CdAu5Ag2 (Immm)

This crystal was built from Au3Ag (Cmmm) by replacing 16.7% of the Au by Cd in an ordered pattern.

Structure relaxed by r2SCAN in our DFT code. Relaxed separately: PBEsol (our DFT code) and the machine-learned potential MACE-MPA-0.

Computing times, on virtual CPUs of a shared AMD EPYC server
Method | k-points | One run
r2SCAN (our DFT code) | 10×10×10 | 87 s on 2 CPUs
PBEsol (our DFT code) | 10×10×10 | 2.1 min on 1 CPU
MS-PBEl (VASP) | 10×10×10 | not given
r2SCAN+SOC (our DFT code) | 10×10×10 | 72 s on 6 CPUs
HSE12s (our DFT code) | 8×8×8 | 46 s on 16 CPUs
MACE-MPA-0 | n/a | under 1 s on 1 CPU
One run is the wall time to compute the 8-atom cell from scratch, at fixed geometry with those k-points, plus any analysis of its bands, orbitals and charges, which differs between methods.

The density of states is a broadened average over interpolated bands, and can be 20% or more from the value at the Fermi level itself.

data_CdAu5Ag2
_symmetry_space_group_name_H-M 'Immm'
_symmetry_Int_Tables_number 71
_cell_length_a 5.809
_cell_length_b 5.857
_cell_length_c 8.317
_cell_angle_alpha 90
_cell_angle_beta 90
_cell_angle_gamma 90
loop_
_atom_site_label
_atom_site_fract_x
_atom_site_fract_y
_atom_site_fract_z
Ag1 0 0 0
Ag2 0.5 0 0
Cd1 0 0.5 0
Au1 0 0 0.5
Au2 0.25 0.25 0.25

Formation energy (eV/atom): r2SCAN gives −0.110, PBEsol gives −0.096, MACE-MPA-0 gives −0.089
Volume per atom (Å³): r2SCAN gives 17.69, PBEsol gives 17.13, MACE-MPA-0 gives 18.30
Bulk modulus (GPa): PBEsol gives 148, MACE-MPA-0 gives 106
Density of states within 0.4 eV of E_F (states/eV per atom): r2SCAN gives 0.28, PBEsol gives 0.29

It has no band gap in r2SCAN. It has none in HSE12s either.

At 0 K, r2SCAN finds no imaginary vibration at the zone centre. Its r2SCAN energy of mixing from Au3Ag and Cd3Ag in the Cmmm structure is −68 meV/atom.